Crystal record: ZnNi2AuN (P4/mmm)

This crystal was built from MgNi2AuN (P4/mmm) by replacing Mg by Zn.

r2SCAN: meta-GGA DFT (our DFT code), gave the structure
PBEsol: plane-wave DFT (our DFT code), relaxed for itself

Computing times, on virtual CPUs of a shared AMD EPYC server
Method | k-points | One run
r2SCAN (our DFT code) | 10×10×9 | 44 s on 1 CPU
PBEsol (our DFT code) | 10×10×9 | 29 s on 1 CPU
r2SCAN+rVV10 (VASP) | 10×10×9 | not given
HSE06 (our DFT code) | 8×8×7 | 58 s on 2 CPUs
PBEsol+DMFT (w2dynamics) | 14×14×14 | not given
One run is the wall time to compute the 5-atom cell from scratch, at fixed geometry with those k-points, plus any analysis of its bands, orbitals and charges, which differs between methods. DMFT's k-points and times are for primitive cells, which can have fewer atoms, and one run covers its bands and all the iterations of its loop.

The properties listed below are for a state with no moment on Ni. The plasma energy is the unscreened one, from the bands' slopes on the Fermi surface, which was sampled on a fine grid of its own, and not on the k-mesh. It is not the plasmon's energy, which is shifted by transitions between bands. Among metals that have been measured, Drude fits to optical data mostly come within 10% of such values for simple and noble metals. They are up to about 40% lower for transition metals and their compounds, and lower still for strongly correlated ones. The mean over directions is a root mean square. Spin-orbit coupling can matter with Au: in tests on metals with 5d elements, it lowered the plasma energy by 5% typically and 17% at most. The resistivity is only the part that phonons cause in a perfect, ordered crystal, by the Boltzmann equation with harmonic phonons and no thermal expansion. In tests, half of 74 compounds measured 1.1 to 2 times r2SCAN's value, or 1.2 to 2.1 times PBEsol's, in part from their defects. A quarter measured more, carbides often several times as much, and a few about a third less than was computed. Spin-orbit coupling is left out, and can matter with Au: in tests with Ta, W, Re, Ir and Pt, leaving it out put the resistivity 4 to 36% low. The mean over directions is the inverse of the mean conductivity, and is near a polycrystal's value.

The crystal is tetragonal (P4/mmm). Its primitive cell in POSCAR format:
ZnNi2AuN
1.0
3.8052 0 0
0 3.8052 0
0 0 4.0265
N Zn Ni Au
1 1 2 1
Direct
0 0 0.5
0 0 0
0 0.5 0.5
0.5 0 0.5
0.5 0.5 0

Property | r2SCAN | PBEsol
Formation energy (eV/atom) | −0.017 | −0.030
Volume per atom (Å³) | 11.66 | 11.48
Resistivity from phonons at 300 K (mean over directions), in μΩ cm | n/a | 47.1
Drude plasma energy (mean over directions), in eV | 3.45 | 3.33

It has no band gap in r2SCAN, and the states at the Fermi level are mainly Ni d. It has none in HSE06 either. Dynamical mean-field theory (PBEsol+DMFT in w2dynamics; U = 8.9 eV and J = 0.93 eV on Ni d; a static U of 6 eV on N p) describes the paramagnet at 600 K. Such results depend on U and J, and some true Mott insulators stay metals. The paramagnet is a Fermi liquid. It has a mass enhancement of 1.4 and no large unscreened d moment.

At 0 K, r2SCAN finds an imaginary vibration in a supercell of 240 atoms, which may only come from too few k-points, though PBEsol finds no imaginary vibration in a supercell of 240 atoms.